Relaxed structures: WMoRuRh

One point defect at a time was put into WMoRuRh: Mo-on-Rh antisite; Ru-on-W antisite. The perfect cell has 32 atoms. Its lattice was held, and the atoms relaxed.

WMoRuRh (Pmmm), relaxed in PBEsol (Quantum ESPRESSO):
{"group": "Pmmm", "cell": {"a": 3.812, "b": 3.881, "c": 3.888}, "sites": [["Mo", "1g", 0, 0.5, 0.5], ["Rh", "1f", 0.5, 0.5, 0], ["Ru", "1d", 0.5, 0, 0.5], ["W", "1a", 0, 0, 0]]}

A neutral Mo-on-Rh antisite in WMoRuRh (Pmmm), 32-atom cell, relaxed in r2SCAN (VASP):
{"group": "Fmmm", "cell": {"a": 7.829, "b": 15.328, "c": 15.634}, "sites": [["Mo", "4b", 0, 0, 0.5], ["Mo", "16k", 0.25, 0.1252, 0.25], ["Mo", "16o", 0.2483, 0.1262, 0], ["Rh", "4a", 0, 0, 0], ["Rh", "8c", 0, 0.25, 0.25], ["Rh", "8h", 0, 0.2491, 0], ["Rh", "8i", 0, 0, 0.2514], ["Ru", "16j", 0.25, 0.25, 0.1252], ["Ru", "16n", 0.2497, 0, 0.3743], ["W", "16m", 0, 0.1242, 0.1249], ["W", "16m", 0, 0.1276, 0.3734]]}

A neutral Mo-on-Rh antisite in WMoRuRh (Pmmm), 32-atom cell, relaxed in PBEsol (Quantum ESPRESSO):
{"group": "Fmmm", "cell": {"a": 7.775, "b": 15.248, "c": 15.524}, "sites": [["Mo", "4a", 0, 0, 0], ["Mo", "16k", 0.25, 0.1252, 0.25], ["Mo", "16o", 0.2489, 0.126, 0.5], ["Rh", "4b", 0, 0, 0.5], ["Rh", "8c", 0, 0.25, 0.25], ["Rh", "8h", 0, 0.249, 0.5], ["Rh", "8i", 0, 0, 0.2487], ["Ru", "16j", 0.25, 0.25, 0.1252], ["Ru", "16n", 0.2498, 0, 0.1257], ["W", "16m", 0, 0.1244, 0.375], ["W", "16m", 0, 0.1274, 0.1263]]}

A neutral Ru-on-W antisite in WMoRuRh (Pmmm), 32-atom cell, relaxed in r2SCAN (VASP):
{"group": "Fmmm", "cell": {"a": 7.829, "b": 15.328, "c": 15.634}, "sites": [["Mo", "16j", 0.25, 0.25, 0.1249], ["Mo", "16n", 0.2442, 0, 0.1233], ["Rh", "16m", 0, 0.1241, 0.3751], ["Rh", "16m", 0, 0.1247, 0.124], ["Ru", "4a", 0, 0, 0], ["Ru", "16k", 0.25, 0.1241, 0.25], ["Ru", "16o", 0.2487, 0.1242, 0], ["W", "4b", 0, 0, 0.5], ["W", "8c", 0, 0.25, 0.25], ["W", "8h", 0, 0.2479, 0.5], ["W", "8i", 0, 0, 0.2495]]}

A neutral Ru-on-W antisite in WMoRuRh (Pmmm), 32-atom cell, relaxed in PBEsol (Quantum ESPRESSO):
{"group": "Fmmm", "cell": {"a": 7.775, "b": 15.248, "c": 15.524}, "sites": [["Mo", "16j", 0.25, 0.25, 0.1249], ["Mo", "16n", 0.2447, 0, 0.1234], ["Rh", "16m", 0, 0.1243, 0.3751], ["Rh", "16m", 0, 0.1246, 0.1241], ["Ru", "4a", 0, 0, 0], ["Ru", "16k", 0.25, 0.1242, 0.25], ["Ru", "16o", 0.2487, 0.1243, 0], ["W", "4b", 0, 0, 0.5], ["W", "8c", 0, 0.25, 0.25], ["W", "8h", 0, 0.2483, 0.5], ["W", "8i", 0, 0, 0.2498]]}
